Orthorhombic LaInTe2 from first principles

The starting structure is a calculated one from the Alexandria database (agm003186505).

Structure relaxed by PBEsol in the program VASP. Also run on that structure: the hybrid HSE06 (VASP). Relaxed separately: the machine-learned potential PET-OMAD-S.

Computing times, on virtual CPUs of a shared Intel Xeon server
Method | k-points | One run
PBEsol (VASP) | 6×7×7 | 2.1 min on 1 CPU
r2SCAN (VASP) | 6×7×7 | 5.1 min on 1 CPU
mBEEF (VASP) | 6×7×7 | 3.9 min on 1 CPU
HSE06 (VASP) | 3×4×4 | 2 min on 6 CPUs
PET-OMAD-S | n/a | under 1 s on 1 CPU
One run is the wall time to compute the 4-atom cell from scratch, at fixed geometry with those k-points, plus any analysis of its bands, orbitals and charges, which differs between methods.

Spin-orbit coupling is left out of the properties listed below, though the crystal holds Te. The thermal expansion is from quasi-harmonic theory to first order, for the perfect crystal. Against 85 measured crystals, PBEsol's mean coefficient was typically 8% off in insulators and 12% in metals, mostly too low, and one time in ten a quarter off or more. The phonons were computed in supercells, with k-meshes of their own. The learned potential's expansion is only a rough guide: typically 10% off PBEsol's, and at times a third or more.

Property | Method and value
Band gap (eV) | PBEsol gives 0.11, HSE06 gives 0.36
Formation energy (eV/atom) | PBEsol gives −1.126, PET-OMAD-S gives −1.036
Volume per atom (Å³) | PBEsol gives 30.03, PET-OMAD-S gives 30.49
Mean linear thermal expansion coefficient at 300 K (10⁻⁶/K) | PBEsol gives 14.9, PET-OMAD-S gives 11.1

At 0 K, PBEsol finds no imaginary vibration at the zone centre, though r2SCAN in the program VASP finds a vibration that is very soft or unstable.

{"space_group": "Amm2 (No. 38)", "abc_angstrom": [4.633, 4.368, 11.87], "angles": [90, 90, 90], "sites": [["In", "2b", 0.5, 0, 0.1971], ["Te", "2a", 0, 0, 0.7111], ["Te", "2b", 0.5, 0, 0.4373], ["La", "2a", 0, 0, 0.9998]]}